Relaxed structures: Ni3Au2In2

The amount of Ga in Ni3Au2In2 was varied, by putting it in place of one In atom in cells of 28 and 14 atoms. In each cell the atoms and the lattice relaxed.

Ni3Au2In2 (R-3m), relaxed in PBEsol (our DFT code):
{"group": "R-3m", "cell": {"a": 4.325, "c": 19.991}, "sites": [["Au", "6c", 0, 0, 0.1309], ["In", "6c", 0, 0, 0.3917], ["Ni", "3a", 0, 0, 0], ["Ni", "6c", 0, 0, 0.2604]]}

Ni3Au2In2 (R-3m), relaxed in SOGGA (VASP):
{"group": "R-3m", "cell": {"a": 4.316, "c": 19.804}, "sites": [["Au", "6c", 0, 0, 0.1314], ["In", "6c", 0, 0, 0.3935], ["Ni", "3a", 0, 0, 0], ["Ni", "6c", 0, 0, 0.2617]]}

Ni3Au2In2 (R-3m), relaxed in HSE06 (our DFT code):
{"group": "R-3m", "cell": {"a": 4.359, "c": 20.065}, "sites": [["Au", "6c", 0, 0, 0.1312], ["In", "6c", 0, 0, 0.3928], ["Ni", "3a", 0, 0, 0], ["Ni", "6c", 0, 0, 0.2626]]}

Ni3Au2In2 (R-3m), relaxed in HISS (our DFT code):
{"group": "R-3m", "cell": {"a": 4.337, "c": 20.03}, "sites": [["Au", "6c", 0, 0, 0.1313], ["In", "6c", 0, 0, 0.3926], ["Ni", "3a", 0, 0, 0], ["Ni", "6c", 0, 0, 0.2632]]}

Ga substituting for In in Ni3Au2In2 (R-3m), 12.5% Ga, relaxed in r2SCAN (our DFT code):
{"group": "R3m", "cell": {"a": 8.633, "c": 20.175}, "sites": [["Au", "3a", 0, 0, 0.1304], ["Au", "3a", 0, 0, 0.8693], ["Au", "9b", 0.0006, 0.5003, 0.8695], ["Au", "9b", 0.0028, 0.5014, 0.1307], ["Ga", "3a", 0, 0, 0.3832], ["In", "3a", 0, 0, 0.6117], ["In", "9b", 0.0012, 0.5006, 0.6093], ["In", "9b", 0.1688, 0.3376, 0.7244], ["Ni", "3a", 0, 0, 0.2624], ["Ni", "3a", 0, 0, 0.7412], ["Ni", "3a", 0, 0, 0.9998], ["Ni", "9b", 0.0009, 0.5005, 0.2597], ["Ni", "9b", 0.0106, 0.5053, 0.0012], ["Ni", "9b", 0.1774, 0.3547, 0.0725]]}

Ga substituting for In in Ni3Au2In2 (R-3m), 12.5% Ga, relaxed in PBEsol (our DFT code):
{"group": "R3m", "cell": {"a": 8.607, "c": 19.91}, "sites": [["Au", "3a", 0, 0, 0.3683], ["Au", "3a", 0, 0, 0.6315], ["Au", "9b", 0.0008, 0.5004, 0.3689], ["Au", "9b", 0.0041, 0.5021, 0.6312], ["Ga", "3a", 0, 0, 0.8868], ["In", "3a", 0, 0, 0.1088], ["In", "9b", 0.0012, 0.5006, 0.1068], ["In", "9b", 0.1688, 0.3376, 0.2267], ["Ni", "3a", 0, 0, 0.2392], ["Ni", "3a", 0, 0, 0.4998], ["Ni", "3a", 0, 0, 0.7649], ["Ni", "9b", 0.0006, 0.5003, 0.7613], ["Ni", "9b", 0.0093, 0.5046, 0.5009], ["Ni", "9b", 0.1766, 0.3532, 0.5711]]}

Ga substituting for In in Ni3Au2In2 (R-3m), 12.5% Ga, relaxed in SOGGA (VASP):
{"group": "R3m", "cell": {"a": 8.589, "c": 19.722}, "sites": [["Au", "3a", 0, 0, 0.3674], ["Au", "3a", 0, 0, 0.6323], ["Au", "9b", 0.0012, 0.5006, 0.3684], ["Au", "9b", 0.0053, 0.5027, 0.6315], ["Ga", "3a", 0, 0, 0.8895], ["In", "3a", 0, 0, 0.1064], ["In", "9b", 0.0012, 0.5006, 0.105], ["In", "9b", 0.1687, 0.3374, 0.2285], ["Ni", "3a", 0, 0, 0.2376], ["Ni", "3a", 0, 0, 0.4998], ["Ni", "3a", 0, 0, 0.7671], ["Ni", "9b", 0.0004, 0.5002, 0.7627], ["Ni", "9b", 0.0078, 0.5039, 0.5007], ["Ni", "9b", 0.1761, 0.3521, 0.5698]]}

Ga substituting for In in Ni3Au2In2 (R-3m), 12.5% Ga, relaxed in HSE06 (our DFT code):
{"group": "R3m", "cell": {"a": 8.663, "c": 20.044}, "sites": [["Au", "3a", 0, 0, 0.3682], ["Au", "3a", 0, 0, 0.6317], ["Au", "9b", 0.0012, 0.5006, 0.3688], ["Au", "9b", 0.0045, 0.5023, 0.6312], ["Ga", "3a", 0, 0, 0.887], ["In", "3a", 0, 0, 0.1081], ["In", "9b", 0.0011, 0.5005, 0.1067], ["In", "9b", 0.1687, 0.3375, 0.2269], ["Ni", "3a", 0, 0, 0.2378], ["Ni", "3a", 0, 0, 0.5001], ["Ni", "3a", 0, 0, 0.7671], ["Ni", "9b", 0.0004, 0.5002, 0.7627], ["Ni", "9b", 0.008, 0.504, 0.5008], ["Ni", "9b", 0.1766, 0.3533, 0.5696]]}

Ga substituting for In in Ni3Au2In2 (R-3m), 25% Ga, relaxed in r2SCAN (our DFT code):
14
Lattice="4.2797 0 0 2.1399 -3.7063 0 -2.1399 1.2354 -13.4993" pbc="T T T"
In 0 0 -12.377
Ni 2.14 -1.235 -11.967
Au 4.28 -2.471 -10.817
Au 2.14 -1.235 -9.359
Ni 4.28 -2.471 -8.124
In 0 0 -7.907
Ni 2.14 -1.235 -6.701
Ga 4.28 -2.471 -5.67
Ni 0 0 -5.314
Au 2.14 -1.235 -4.158
Au 0 0 -2.677
Ni 2.14 -1.235 -1.546
In 4.28 -2.471 -1.126
Ni 0 0 -0.003

Ga substituting for In in Ni3Au2In2 (R-3m), 25% Ga, relaxed in PBEsol (our DFT code):
14
Lattice="4.2713 0 0 2.1357 -3.6991 0 -2.1357 1.233 -13.2977" pbc="T T T"
In 0 0 -12.148
Ni 2.136 -1.233 -11.826
Au 4.271 -2.466 -10.636
Au 2.136 -1.233 -9.237
Ni 4.271 -2.466 -7.941
In 0 0 -7.86
Ni 2.136 -1.233 -6.617
Ga 4.271 -2.466 -5.505
Ni 0 0 -5.271
Au 2.136 -1.233 -4.091
Au 0 0 -2.652
Ni 2.136 -1.233 -1.493
In 4.271 -2.466 -1.158
Ni 0 0 0

Ga substituting for In in Ni3Au2In2 (R-3m), 25% Ga, relaxed in SOGGA (VASP) (doubtful: this method may have relaxed the cell to another structure than the given one):
14
Lattice="4.2683 0 0 2.1341 -3.6964 0 -2.1341 1.2322 -13.0405" pbc="T T T"
In 0 0 -11.875
Ni 2.134 -1.232 -11.672
Au 4.268 -2.464 -10.39
Au 2.134 -1.232 -9.097
In 0 0 -7.958
Ni 4.268 -2.464 -7.413
Ni 2.134 -1.232 -6.528
Ni 0 0 -5.391
Ga 4.268 -2.464 -5.065
Au 2.134 -1.232 -4.033
Au 0 0 -2.674
Ni 2.134 -1.232 -1.434
In 4.268 -2.464 -1.219
Ni 0 0 -0.015

Ga substituting for In in Ni3Au2In2 (R-3m), 25% Ga, relaxed in HSE06 (our DFT code) (doubtful: this method may have relaxed the cell to another structure than the given one):
14
Lattice="4.299 0 0 2.1495 -3.723 0 -2.1495 1.241 -13.2867" pbc="T T T"
In 0 0 -12.13
Ni 2.149 -1.241 -11.888
Au 4.299 -2.482 -10.592
Au 2.149 -1.241 -9.259
In 0 0 -8.068
Ni 4.299 -2.482 -7.541
Ni 2.149 -1.241 -6.647
Ni 0 0 -5.496
Ga 4.299 -2.482 -5.2
Au 2.149 -1.241 -4.12
Au 0 0 -2.725
Ni 2.149 -1.241 -1.466
In 4.299 -2.482 -1.211
Ni 0 0 -0.019

Ga substituting for In in Ni3Au2In2 (R-3m), 25% Ga, relaxed in HISS (our DFT code) (doubtful: this method may have relaxed the cell to another structure than the given one):
14
Lattice="4.2791 0 0 2.1396 -3.7058 0 -2.1396 1.2353 -13.2572" pbc="T T T"
In 0 0 -12.102
Ni 2.14 -1.235 -11.868
Au 4.279 -2.471 -10.568
Au 2.14 -1.235 -9.234
In 0 0 -8.027
Ni 4.279 -2.471 -7.557
Ni 2.14 -1.235 -6.628
Ni 0 0 -5.471
Ga 4.279 -2.471 -5.228
Au 2.14 -1.235 -4.108
Au 0 0 -2.713
Ni 2.14 -1.235 -1.449
In 4.279 -2.471 -1.203
Ni 0 0 -0.016
